Crystal record: RbLiHfF6 (P312)

This crystal was derived from RbLiTiF6 (P312) by replacing Ti by Hf.

Structure relaxed by r2SCAN in our DFT code. Also run on that structure: G0W0@PBEsol (VASP) and the hybrid DD-r2SCANH+SOC (our DFT code). Relaxed separately: PBEsol (our DFT code).

Computing times, on virtual CPUs of a shared AMD EPYC server
Method | k-points | One run
r2SCAN (our DFT code) | 5×5×4 | 26 s on 1 CPU
PBEsol (our DFT code) | 5×5×4 | 16 s on 1 CPU
SCAN+rVV10 (VASP) | 5×5×4 | not given
LAK (VASP) | 5×5×4 | not given
DD-r2SCANH+SOC (our DFT code) | 3×3×2 | 3.7 min on 2 CPUs
HSE06 (VASP) | 3×3×3 | not given
G0W0@PBEsol (VASP) | 4×4×3 | not given
evGW@r2SCAN (VASP) | 3×3×2 | not given
G0W0+BSE (VASP) | 4×4×3 | not given
One run is the wall time to compute the 9-atom cell from scratch, at fixed geometry with those k-points, plus any analysis of its bands, orbitals and charges, which differs between methods. One run of DD-r2SCANH+SOC (our DFT code) leaves out the run for its permittivity. Semilocal runs correct the energies, forces and stresses of HSE06 (VASP) for a coarse k-mesh, and a single run's time leaves them out. The time of a method with +BSE in its name includes its semilocal bands and screening, but not the run whose gap it borrows.

The G0W0@PBEsol gap is rough, as its basis and k-mesh aren't fully converged. DD-r2SCANH is a dielectric-dependent global hybrid on r2SCAN, whose share of exact exchange is 1/ε∞. By the cell's electronic permittivity in r2SCAN, 1/ε∞ is 51.8%.

Property | Method and value
Band gap (eV) | r2SCAN gives 8.21, G0W0@PBEsol gives 10.95, PBEsol gives 7.40, DD-r2SCANH+SOC gives 13.45
Formation energy (eV/atom) | r2SCAN gives −3.680, PBEsol gives −3.429
Volume per atom (Å³) | r2SCAN gives 17.07, PBEsol gives 17.12
Mean static permittivity | r2SCAN gives 5.6, PBEsol gives 6.0
Bulk modulus (GPa) | PBEsol gives 25
Harmonic-mean electron mass (m_e) | r2SCAN gives 0.628, PBEsol gives 0.614
Mean electronic permittivity | r2SCAN gives 1.93, PBEsol gives 2.00

In r2SCAN the gap is nearly direct; the valence edge is mainly F p. evGW@r2SCAN tends to overestimate gaps. The self-consistent evGW@r2SCAN in the program VASP gives a band gap of 12.60 eV. Excitons were added by the Bethe-Salpeter equation (G0W0+BSE, in VASP), on PBEsol bands moved rigidly to the gap of G0W0@PBEsol. In tests, such excitons' binding energies lay up to 35% above those of published calculations. The ions are held still. In a polar crystal their screening weakens the real binding, at times severalfold if it is well under 1 eV. The equation's k-mesh and limited bands can put its refractive index 5% off, or 10% near the absorption edge. Too narrow a borrowed gap puts the excitons too low by as much, and an index too high. In G0W0+BSE, the lowest direct exciton's binding energy is 3.46 eV, the lowest bright exciton's energy is 7.88 eV and the mean refractive index at 589 nm is 1.44. The binding energy counts from the smallest direct gap, and that exciton is dark or weak.

At 0 K, r2SCAN finds no imaginary vibration at the zone centre.

{"space_group": "P312 (No. 149)", "abc_angstrom": [5.393, 5.393, 6.097], "angles": [90, 90, 120], "sites": [["Li", "1d", 0.3333, 0.6667, 0.5], ["F", "6l", 0.3859, 0.0056, 0.315], ["Hf", "1f", 0.6667, 0.3333, 0.5], ["Rb", "1a", 0, 0, 0]]}

Rb has 6 F at 2.82 Å; Li has 6 F at 2.04 Å; Hf has 6 F at 2.00 Å.